Relaxed structures: La4Pb3

In La4Pb3, a fraction x of the Pb atoms was replaced by Sn. Every composition used one cell of 14 atoms with 6 of these sites, and the atoms and the lattice relaxed.

La4Pb3 (I-43d), relaxed in PBEsol (VASP):
{"group": "I-43d", "cell": {"a": 9.764}, "sites": [["La", "16c", 0.0707, 0.4293, 0.5707], ["Pb", "12b", 0, 0.25, 0.875]]}

La4Pb3 (I-43d), relaxed in WC (SIESTA):
{"group": "I-43d", "cell": {"a": 9.799}, "sites": [["La", "16c", 0.0699, 0.4301, 0.5699], ["Pb", "12b", 0, 0.25, 0.875]]}

La8SnPb5 (I-4), relaxed in WC (SIESTA):
{"group": "I-4", "cell": {"a": 9.789, "c": 9.776}, "sites": [["La", "8g", 0.0695, 0.8207, 0.8034], ["La", "8g", 0.0699, 0.6817, 0.4453], ["Pb", "2d", 0, 0.5, 0.75], ["Pb", "8g", 0.1248, 0.7498, 0.1244], ["Sn", "2b", 0, 0, 0.5]]}

La4Sn2Pb (I-42d), relaxed in WC (SIESTA):
{"group": "I-42d", "cell": {"a": 9.727, "c": 9.755}, "sites": [["La", "16e", 0.0711, 0.6786, 0.4435], ["Pb", "4b", 0, 0, 0.5], ["Sn", "8d", 0.1256, 0.75, 0.125]]}

La8Sn5Pb (I-4), relaxed in WC (SIESTA):
{"group": "I-4", "cell": {"a": 9.717, "c": 9.731}, "sites": [["La", "8g", 0.0708, 0.6778, 0.5548], ["La", "8g", 0.0709, 0.8198, 0.1939], ["Pb", "2b", 0, 0, 0.5], ["Sn", "2c", 0, 0.5, 0.25], ["Sn", "8g", 0.1253, 0.7501, 0.8744]]}

La4Sn3 (I-43d), relaxed in WC (SIESTA):
{"group": "I-43d", "cell": {"a": 9.707}, "sites": [["La", "16c", 0.0705, 0.4295, 0.5705], ["Sn", "12b", 0, 0.25, 0.875]]}
